Trigonal MgPb3Se3Te from first principles

This crystal was modelled from CdZn3Se3Te (R3m; itself made from CdZn3Se4 by substitution) by replacing Zn by Pb, then replacing Cd by Mg.

How was it computed?
We optimised the atoms and lattice with plane-wave HSE06 in our DFT code, keeping the symmetry. For comparison we relaxed it with r2SCAN (our DFT code), r2SCAN+SOC (our DFT code) and the machine-learned potential MACE-MPA-0.

Computing times, on virtual CPUs of a shared Intel Xeon server
Method | k-points | One run
HSE06 (our DFT code) | 3×3×3 | 2.9 min on 1 CPU
r2SCAN (our DFT code) | 4×4×4 | 82 s on 1 CPU
r2SCAN+SOC (our DFT code) | 4×4×4 | 85 s on 2 CPUs
mBEEF (VASP) | 4×4×4 | not given
DD-RSH-CAM (our DFT code) | 2×2×2 | 66 s on 1 CPU
MACE-MPA-0 | n/a | under 1 s on 1 CPU
One run is the wall time to compute the 8-atom cell from scratch, at fixed geometry with those k-points, plus any analysis of its bands, orbitals and charges, which differs between methods. One run of DD-RSH-CAM (our DFT code) leaves out the run for its permittivity. Semilocal runs correct the energies, forces and stresses of HSE06 (our DFT code) for a coarse k-mesh, and a single run's time leaves them out.

The HSE06 k-mesh is coarse, which can put its gap about 0.05 eV off.

Where are the atoms?
Trigonal, R3m (No. 160, hexagonal axes), with a = 10.127 Å, c = 8.678 Å
Pb 9b (0.0252, 0.5126, 0.052)
Se 9b (0.1422, 0.2844, 0.063)
Mg 3a (0, 0, 0.995)
Te 3a (0, 0, 0.661)

Mg has 3 Se at 2.56 and 1 Te at 2.90 Å.

What does the calculation predict?
Property | HSE06 | r2SCAN | r2SCAN+SOC | MACE-MPA-0
Band gap (eV) | 1.70 | 1.43 | 1.18 | n/a
Formation energy (eV/atom) | −0.635 | −0.693 | −0.623 | −0.584
Volume per atom (Å³) | 32.11 | 32.16 | 32.28 | 33.75
Bulk modulus (GPa) | n/a | n/a | n/a | 24
Harmonic-mean electron mass (m_e) | n/a | n/a | 0.777 | n/a
Harmonic-mean hole mass (m_e) | n/a | 0.57 | 0.76 | n/a

In HSE06 the gap is indirect. mBEEF in the program VASP disagrees on the harmonic-mean electron mass, giving 1.712 m_e. PBEsol in our DFT code disagrees on the harmonic-mean electron mass, giving 0.365 m_e.

What is known of its stability?
At 0 K, HSE06 finds no imaginary vibration at the zone centre.